Relaxed structures: MnGeO3

Films of MnGeO3 with (001) faces were cut to different thicknesses. Each has the bulk's composition, and bare surfaces. The in-plane lattice was held at the bulk's, and all atoms relaxed.

MnGeO3 (C2/c), spin-polarized, not the ground state, relaxed in HSE06:
{"group": "C2/c", "cell": {"a": 9.958, "b": 9.323, "c": 5.298, "beta": 102.46}, "sites": [["Ge", "8f", 0.2023, 0.4087, 0.7801], ["Mn", "4e", 0, 0.0961, 0.75], ["Mn", "4e", 0, 0.2749, 0.25], ["O", "8f", 0.1188, 0.2628, 0.6226], ["O", "8f", 0.1188, 0.0924, 0.1414], ["O", "8f", 0.1454, 0.4395, 0.0751]]}

The (001) surface of MnGeO3 (C2/c), 5.2 Å film, spin-polarized, not the ground state, relaxed in HSE06:
20
Lattice="6.8239 0.0207 0 -0.469 6.8078 0 0 0 17.3036" pbc="T T F"
O 3.675 4.25 6.122
O 4.614 1.389 6.273
O 1.794 1.963 6.292
Mn 3.985 6.14 6.35
Mn -0.085 1.597 6.61
Ge 3.34 2.624 6.646
O 5.96 6.309 7.022
O 6.319 3.393 7.849
Ge -0.273 5.149 8.168
O 3.502 2.721 8.47
O 1.246 5.603 8.834
Ge 5.021 3.175 9.136
O 5.253 4.951 9.455
O 5.612 2.035 10.281
Ge 1.409 5.7 10.658
Mn 4.834 6.727 10.694
O 0.603 0.127 11.031
Mn 0.764 2.184 10.953
O 2.954 6.361 11.012
O 1.073 4.074 11.182

The (001) surface of MnGeO3 (C2/c), 5.2 Å film, spin-polarized, not the ground state, relaxed in PBEsol:
20
Lattice="6.7627 0.0002 0 -0.4851 6.7453 0 0 0 17.3036" pbc="T T F"
O 3.589 4.225 6.219
O 4.516 1.34 6.356
O 1.686 1.931 6.352
Mn 3.853 6.077 6.456
Mn 6.603 1.573 6.635
Ge 3.237 2.588 6.742
O 5.856 6.245 6.982
O 6.223 3.311 7.834
Ge -0.274 5.106 8.127
O 3.386 2.667 8.577
O 1.295 5.565 8.726
Ge 4.955 3.126 9.177
O 5.221 4.921 9.47
O 5.588 1.987 10.322
Ge 1.444 5.644 10.561
Mn 4.84 6.659 10.669
Mn 0.828 2.155 10.848
O 0.649 0.146 10.947
O 2.995 6.301 10.952
O 1.092 4.006 11.084

The (001) surface of MnGeO3 (C2/c), 5.2 Å film, spin-polarized, not the ground state, relaxed in r2SCAN:
20
Lattice="6.7869 0.0086 0 -0.4784 6.7701 0 0 0 17.3036" pbc="T T F"
O 3.533 4.207 6.269
O 4.475 1.344 6.432
O 1.679 1.895 6.461
Mn 3.784 6.085 6.539
Mn 6.583 1.556 6.66
Ge 3.211 2.586 6.812
O 5.834 6.237 6.994
O 6.216 3.339 7.829
Ge -0.278 5.105 8.108
O 3.41 2.708 8.639
O 1.298 5.561 8.665
Ge 4.986 3.163 9.195
O 5.279 4.938 9.475
O 5.661 2.039 10.31
Ge 1.497 5.683 10.492
Mn 4.912 6.721 10.644
Mn 0.924 2.184 10.765
O 3.029 6.373 10.842
O 0.712 0.154 10.872
O 1.175 4.061 11.035

The (001) surface of MnGeO3 (C2/c), 7.7 Å film, spin-polarized, not the ground state, relaxed in HSE06:
30
Lattice="6.8239 0.0207 0 -0.469 6.8078 0 0 0 19.8814" pbc="T T F"
O 3.917 3.753 6.626
O 2.006 1.436 6.656
O 6.015 5.949 6.774
Mn 3.912 5.688 7.017
Mn 0.118 1.196 7.202
Ge 3.384 2.233 7.272
O 4.622 0.933 7.586
Ge -0.19 4.854 7.935
O -0.016 3.171 8.032
O 1.442 5.472 8.469
O 3.03 2.795 9
O 5.014 5.046 9.184
O 0.474 0.727 9.408
Mn 5.283 0.379 9.941
Mn 0.78 2.852 9.941
Ge 4.317 3.565 9.927
Ge 1.237 6.431 9.954
O 5.507 2.415 10.474
O 3.134 0.425 10.697
O 0.562 5.092 10.882
O 3.346 3.7 11.413
O 1.155 2.081 11.849
Ge 2.847 2.028 11.947
O 5.414 6.567 12.296
Ge -0.024 5.405 12.609
Mn 6 2.093 12.679
Mn 3.385 6.179 12.865
O 3.962 1.487 13.107
O 6.104 3.994 13.226
O 1.453 6.046 13.256

The (001) surface of MnGeO3 (C2/c), 7.7 Å film, spin-polarized, not the ground state, relaxed in PBEsol:
30
Lattice="6.7627 0.0002 0 -0.4851 6.7453 0 0 0 19.8814" pbc="T T F"
O 3.83 3.743 6.728
O 1.902 1.4 6.755
O 5.885 5.95 6.774
Mn 3.786 5.618 7.208
Mn 0.049 1.201 7.264
Ge 3.29 2.215 7.383
O 4.566 0.924 7.678
Ge -0.171 4.835 7.883
O -0.022 3.122 8.007
O 1.539 5.453 8.337
O 2.902 2.777 9.129
O 4.892 5.061 9.188
O 0.481 0.723 9.402
Mn 5.243 0.368 9.941
Mn 0.779 2.838 9.941
Ge 1.278 6.349 9.877
Ge 4.245 3.588 10.005
O 5.454 2.389 10.48
O 3.186 0.355 10.693
O 0.565 4.951 10.752
O 3.333 3.784 11.544
O 1.12 2.06 11.874
Ge 2.838 2.034 11.998
O 5.361 6.478 12.203
Ge -0.023 5.298 12.499
Mn 5.961 1.993 12.617
Mn 3.336 6.037 12.673
O 4.001 1.409 13.107
O 6.027 3.855 13.126
O 1.462 5.946 13.153

The (001) surface of MnGeO3 (C2/c), 7.7 Å film, spin-polarized, not the ground state, relaxed in r2SCAN:
30
Lattice="6.7869 0.0086 0 -0.4784 6.7701 0 0 0 19.8814" pbc="T T F"
O 1.977 1.39 6.723
O 3.878 3.723 6.696
O 5.939 5.929 6.767
Mn 3.819 5.638 7.145
Mn 0.082 1.195 7.229
Ge 3.339 2.209 7.353
O 4.59 0.922 7.69
Ge -0.168 4.84 7.887
O -0.01 3.154 8.013
O 1.49 5.462 8.394
O 2.958 2.79 9.08
O 4.941 5.043 9.184
O 0.49 0.73 9.404
Mn 5.259 0.373 9.941
Mn 0.791 2.855 9.941
Ge 1.259 6.387 9.909
Ge 4.28 3.576 9.972
O 5.479 2.412 10.478
O 3.153 0.382 10.698
O 0.57 5.013 10.801
O 3.341 3.74 11.487
O 1.146 2.079 11.868
Ge 2.839 2.042 11.994
O 5.377 6.515 12.191
Ge -0.037 5.351 12.529
Mn 5.972 2.039 12.652
Mn 3.349 6.076 12.736
O 3.965 1.441 13.115
O 6.03 3.943 13.158
O 1.434 5.997 13.185

The (001) surface of MnGeO3 (C2/c), 10.3 Å film, spin-polarized, not the ground state, relaxed in HSE06:
40
Lattice="6.8239 0.0207 0 -0.469 6.8078 0 0 0 22.4592" pbc="T T F"
O 3.956 3.412 6.616
O 2.147 1.004 6.694
O 6.139 5.557 6.668
Mn 4.035 5.368 6.949
Mn 0.228 0.775 7.16
Ge 3.481 1.886 7.286
O 4.721 0.584 7.598
O -0.005 2.717 7.899
Ge -0.233 4.403 7.87
O 1.303 4.861 8.686
O 3.141 2.439 9.03
O 5.101 4.737 9.004
O 0.511 0.408 9.389
Mn 5.157 0.277 9.822
Mn 0.954 2.438 9.809
Ge 4.373 3.37 9.891
Ge 1.217 6.062 9.972
O 5.604 2.317 10.496
O 2.703 6.702 10.561
O 3.461 4.029 11.226
O 0.484 5.043 11.234
O 1.242 2.369 11.898
O 5.164 6.775 11.963
Ge 2.728 3.01 12.487
Mn 6.081 2.008 12.637
Ge 6.396 5.722 12.568
Mn 2.991 6.633 12.65
O 3.903 1.856 13.07
O 0.803 6.632 13.429
O 5.668 4.355 13.455
O 2.641 4.21 13.773
Ge 4.177 4.668 14.59
O 3.95 6.354 14.56
O 6.517 1.7 14.861
Ge 0.933 0.378 15.173
Mn 4.186 1.489 15.299
Mn -0.09 3.704 15.51
O 2.267 1.26 15.765
O 4.629 3.535 15.792
O -0.012 5.659 15.843

The (001) surface of MnGeO3 (C2/c), 10.3 Å film, spin-polarized, not the ground state, relaxed in PBEsol:
40
Lattice="6.7627 0.0002 0 -0.4851 6.7453 0 0 0 22.4592" pbc="T T F"
O 2.004 1.098 6.745
O 3.867 3.504 6.706
O 5.947 5.634 6.682
Mn 3.864 5.406 7.08
Mn 0.135 0.865 7.218
Ge 3.352 1.969 7.369
O 4.601 0.652 7.672
O -0.076 2.766 7.95
Ge -0.297 4.472 7.857
O 1.327 4.97 8.525
O 2.979 2.522 9.124
O 4.991 4.815 9.072
O 0.469 0.501 9.4
Mn 5.106 0.303 9.831
Mn 0.864 2.522 9.856
Ge 1.202 6.074 9.911
Ge 4.276 3.42 9.969
O 5.51 2.314 10.53
O 2.698 6.676 10.557
O 0.474 4.912 11.088
O 3.408 4.063 11.372
O 1.185 2.299 11.903
O 5.135 6.661 11.929
Ge 2.68 2.901 12.548
Ge -0.393 5.555 12.49
Mn 6.025 1.926 12.628
Mn 3.019 6.453 12.603
O 3.899 1.729 13.059
O 0.903 6.453 13.335
O 5.654 4.16 13.387
O 2.556 4.005 13.934
O 3.958 6.209 14.509
Ge 4.18 4.503 14.602
O 6.529 1.578 14.787
Ge 1.016 0.261 15.09
Mn 4.233 1.365 15.242
Mn 0.019 3.569 15.379
O 2.363 1.131 15.715
O 4.698 3.341 15.777
O 0.015 5.47 15.754

The (001) surface of MnGeO3 (C2/c), 10.3 Å film, spin-polarized, not the ground state, relaxed in r2SCAN:
40
Lattice="6.7869 0.0086 0 -0.4784 6.7701 0 0 0 22.4592" pbc="T T F"
O 3.863 3.483 6.681
O 5.982 5.613 6.675
O 2.059 1.059 6.759
Mn 3.875 5.419 7.038
Mn 0.14 0.851 7.189
Ge 3.384 1.957 7.357
O 4.634 0.66 7.66
O -0.07 2.778 7.93
Ge -0.297 4.467 7.855
O 1.296 4.961 8.563
O 3.038 2.521 9.104
O 5.023 4.797 9.056
O 0.48 0.486 9.404
Mn 5.124 0.303 9.828
Mn 0.892 2.522 9.845
Ge 1.198 6.087 9.92
Ge 4.308 3.423 9.956
O 5.541 2.34 10.523
O 2.69 6.685 10.541
O 0.478 4.96 11.118
O 3.43 4.053 11.341
O 1.218 2.328 11.918
O 5.154 6.682 11.937
Ge 2.71 2.926 12.539
Ge 6.386 5.599 12.503
Mn 6.049 1.949 12.631
Mn 3.015 6.491 12.614
O 3.906 1.757 13.055
O 5.672 4.224 13.403
O 0.87 6.492 13.355
O 2.611 4.052 13.896
O 3.978 6.235 14.53
Ge 4.205 4.546 14.604
O 6.539 1.592 14.799
Ge 1.002 0.286 15.103
Mn 4.246 1.392 15.27
Mn 0.032 3.594 15.421
O 2.327 1.184 15.7
O 4.713 3.409 15.784
O 0.044 5.53 15.778
